Relaxed structures: SiGe

Biaxial strain was applied to SiGe in the (0001) plane. Positive strain is tensile. The atoms and the rest of the lattice relaxed, so that the only stress is the imposed one.

SiGe (P3m1), relaxed in rVV10+SOC (our DFT code):
{"group": "P3m1", "cell": {"a": 3.971, "c": 16.29}, "sites": [["Ge", "1a", 0, 0, 0.1493], ["Ge", "1a", 0, 0, 0.5511], ["Ge", "1b", "1/3", "2/3", 0.35], ["Ge", "1b", "1/3", "2/3", 0.7506], ["Ge", "1c", "2/3", "1/3", 0.95], ["Si", "1a", 0, 0, 0.4005], ["Si", "1a", 0, 0, 0.9999], ["Si", "1b", "1/3", "2/3", 0.1995], ["Si", "1b", "1/3", "2/3", 0.6012], ["Si", "1c", "2/3", "1/3", 0.8005]]}

SiGe (P3m1), +1.5% biaxial strain in the (0001) plane, relaxed in r2SCAN (our DFT code):
{"group": "P3m1", "cell": {"a": 3.973, "c": 15.984}, "sites": [["Ge", "1a", 0, 0, 0.1496], ["Ge", "1a", 0, 0, 0.5516], ["Ge", "1b", "1/3", "2/3", 0.3505], ["Ge", "1b", "1/3", "2/3", 0.7511], ["Ge", "1c", "2/3", "1/3", 0.9504], ["Si", "1a", 0, 0, 0.4001], ["Si", "1a", 0, 0, 0.9994], ["Si", "1b", "1/3", "2/3", 0.199], ["Si", "1b", "1/3", "2/3", 0.6009], ["Si", "1c", "2/3", "1/3", 0.8001]]}

SiGe (P3m1), +1.5% biaxial strain in the (0001) plane, relaxed in PBEsol (GPAW):
{"group": "P3m1", "cell": {"a": 3.982, "c": 15.995}, "sites": [["Ge", "1a", 0, 0, 0.1498], ["Ge", "1a", 0, 0, 0.5516], ["Ge", "1b", "1/3", "2/3", 0.3506], ["Ge", "1b", "1/3", "2/3", 0.7512], ["Ge", "1c", "2/3", "1/3", 0.9505], ["Si", "1a", 0, 0, 0.4], ["Si", "1a", 0, 0, 0.9994], ["Si", "1b", "1/3", "2/3", 0.199], ["Si", "1b", "1/3", "2/3", 0.6007], ["Si", "1c", "2/3", "1/3", 0.8]]}

SiGe (P3m1), +1.5% biaxial strain in the (0001) plane, relaxed in HSE06 (our DFT code):
{"group": "P3m1", "cell": {"a": 3.978, "c": 15.997}, "sites": [["Ge", "1a", 0, 0, 0.1498], ["Ge", "1a", 0, 0, 0.5516], ["Ge", "1b", "1/3", "2/3", 0.3506], ["Ge", "1b", "1/3", "2/3", 0.7511], ["Ge", "1c", "2/3", "1/3", 0.9505], ["Si", "1a", 0, 0, 0.4], ["Si", "1a", 0, 0, 0.9994], ["Si", "1b", "1/3", "2/3", 0.199], ["Si", "1b", "1/3", "2/3", 0.6007], ["Si", "1c", "2/3", "1/3", 0.8]]}

SiGe (P3m1), +3% biaxial strain in the (0001) plane, relaxed in r2SCAN (our DFT code):
{"group": "P3m1", "cell": {"a": 4.032, "c": 15.92}, "sites": [["Ge", "1a", 0, 0, 0.1499], ["Ge", "1a", 0, 0, 0.5522], ["Ge", "1b", "1/3", "2/3", 0.3508], ["Ge", "1b", "1/3", "2/3", 0.7517], ["Ge", "1c", "2/3", "1/3", 0.9508], ["Si", "1a", 0, 0, 0.3997], ["Si", "1a", 0, 0, 0.9989], ["Si", "1b", "1/3", "2/3", 0.1984], ["Si", "1b", "1/3", "2/3", 0.6006], ["Si", "1c", "2/3", "1/3", 0.7997]]}

SiGe (P3m1), +3% biaxial strain in the (0001) plane, relaxed in PBEsol (GPAW):
{"group": "P3m1", "cell": {"a": 4.041, "c": 15.903}, "sites": [["Ge", "1a", 0, 0, 0.1503], ["Ge", "1a", 0, 0, 0.5523], ["Ge", "1b", "1/3", "2/3", 0.3512], ["Ge", "1b", "1/3", "2/3", 0.7517], ["Ge", "1c", "2/3", "1/3", 0.9511], ["Si", "1a", 0, 0, 0.3994], ["Si", "1a", 0, 0, 0.9988], ["Si", "1b", "1/3", "2/3", 0.1983], ["Si", "1b", "1/3", "2/3", 0.6002], ["Si", "1c", "2/3", "1/3", 0.7994]]}

SiGe (P3m1), +3% biaxial strain in the (0001) plane, relaxed in HSE06 (our DFT code):
{"group": "P3m1", "cell": {"a": 4.036, "c": 15.929}, "sites": [["Ge", "1a", 0, 0, 0.1501], ["Ge", "1a", 0, 0, 0.5521], ["Ge", "1b", "1/3", "2/3", 0.3509], ["Ge", "1b", "1/3", "2/3", 0.7516], ["Ge", "1c", "2/3", "1/3", 0.9509], ["Si", "1a", 0, 0, 0.3996], ["Si", "1a", 0, 0, 0.9989], ["Si", "1b", "1/3", "2/3", 0.1985], ["Si", "1b", "1/3", "2/3", 0.6005], ["Si", "1c", "2/3", "1/3", 0.7996]]}

SiGe (P3m1), +4.5% biaxial strain in the (0001) plane, relaxed in r2SCAN (our DFT code):
{"group": "P3m1", "cell": {"a": 4.09, "c": 15.86}, "sites": [["Ge", "1a", 0, 0, 0.1501], ["Ge", "1a", 0, 0, 0.5527], ["Ge", "1b", "1/3", "2/3", 0.3512], ["Ge", "1b", "1/3", "2/3", 0.7521], ["Ge", "1c", "2/3", "1/3", 0.9512], ["Si", "1a", 0, 0, 0.3994], ["Si", "1a", 0, 0, 0.9984], ["Si", "1b", "1/3", "2/3", 0.1979], ["Si", "1b", "1/3", "2/3", 0.6004], ["Si", "1c", "2/3", "1/3", 0.7994]]}

SiGe (P3m1), +4.5% biaxial strain in the (0001) plane, relaxed in PBEsol (GPAW):
{"group": "P3m1", "cell": {"a": 4.099, "c": 15.826}, "sites": [["Ge", "1a", 0, 0, 0.1507], ["Ge", "1a", 0, 0, 0.5528], ["Ge", "1b", "1/3", "2/3", 0.3516], ["Ge", "1b", "1/3", "2/3", 0.7522], ["Ge", "1c", "2/3", "1/3", 0.9515], ["Si", "1a", 0, 0, 0.3989], ["Si", "1a", 0, 0, 0.9983], ["Si", "1b", "1/3", "2/3", 0.1978], ["Si", "1b", "1/3", "2/3", 0.5998], ["Si", "1c", "2/3", "1/3", 0.799]]}

SiGe (P3m1), +4.5% biaxial strain in the (0001) plane, relaxed in rVV10+SOC (our DFT code):
{"group": "P3m1", "cell": {"a": 4.149, "c": 16.085}, "sites": [["Ge", "1a", 0, 0, 0.1503], ["Ge", "1a", 0, 0, 0.5526], ["Ge", "1b", "1/3", "2/3", 0.3513], ["Ge", "1b", "1/3", "2/3", 0.752], ["Ge", "1c", "2/3", "1/3", 0.9512], ["Si", "1a", 0, 0, 0.3993], ["Si", "1a", 0, 0, 0.9985], ["Si", "1b", "1/3", "2/3", 0.1979], ["Si", "1b", "1/3", "2/3", 0.6002], ["Si", "1c", "2/3", "1/3", 0.7993]]}

SiGe (P3m1), +4.5% biaxial strain in the (0001) plane, relaxed in HSE06 (our DFT code):
{"group": "P3m1", "cell": {"a": 4.095, "c": 15.869}, "sites": [["Ge", "1a", 0, 0, 0.1502], ["Ge", "1a", 0, 0, 0.5527], ["Ge", "1b", "1/3", "2/3", 0.3513], ["Ge", "1b", "1/3", "2/3", 0.7521], ["Ge", "1c", "2/3", "1/3", 0.9513], ["Si", "1a", 0, 0, 0.3993], ["Si", "1a", 0, 0, 0.9984], ["Si", "1b", "1/3", "2/3", 0.1979], ["Si", "1b", "1/3", "2/3", 0.6002], ["Si", "1c", "2/3", "1/3", 0.7993]]}

SiGe (P3m1), +4.5% biaxial strain in the (0001) plane, other dimensions held, relaxed in r2SCAN (our DFT code):
{"group": "P3m1", "cell": {"a": 4.09, "c": 16.055}, "sites": [["Ge", "1a", 0, 0, 0.1499], ["Ge", "1a", 0, 0, 0.5523], ["Ge", "1b", "1/3", "2/3", 0.3509], ["Ge", "1b", "1/3", "2/3", 0.7517], ["Ge", "1c", "2/3", "1/3", 0.9508], ["Si", "1a", 0, 0, 0.3997], ["Si", "1a", 0, 0, 0.9988], ["Si", "1b", "1/3", "2/3", 0.1983], ["Si", "1b", "1/3", "2/3", 0.6007], ["Si", "1c", "2/3", "1/3", 0.7997]]}

SiGe (P3m1), +4.5% biaxial strain in the (0001) plane, other dimensions held, relaxed in PBEsol (GPAW):
{"group": "P3m1", "cell": {"a": 4.099, "c": 16.081}, "sites": [["Ge", "1a", 0, 0, 0.1503], ["Ge", "1a", 0, 0, 0.5522], ["Ge", "1b", "1/3", "2/3", 0.3512], ["Ge", "1b", "1/3", "2/3", 0.7517], ["Ge", "1c", "2/3", "1/3", 0.9511], ["Si", "1a", 0, 0, 0.3994], ["Si", "1a", 0, 0, 0.9989], ["Si", "1b", "1/3", "2/3", 0.1983], ["Si", "1b", "1/3", "2/3", 0.6002], ["Si", "1c", "2/3", "1/3", 0.7995]]}

SiGe (P3m1), +4.5% biaxial strain in the (0001) plane, other dimensions held, relaxed in HSE06 (our DFT code):
{"group": "P3m1", "cell": {"a": 4.095, "c": 16.072}, "sites": [["Ge", "1a", 0, 0, 0.15], ["Ge", "1a", 0, 0, 0.5522], ["Ge", "1b", "1/3", "2/3", 0.351], ["Ge", "1b", "1/3", "2/3", 0.7517], ["Ge", "1c", "2/3", "1/3", 0.9509], ["Si", "1a", 0, 0, 0.3996], ["Si", "1a", 0, 0, 0.9988], ["Si", "1b", "1/3", "2/3", 0.1984], ["Si", "1b", "1/3", "2/3", 0.6005], ["Si", "1c", "2/3", "1/3", 0.7996]]}
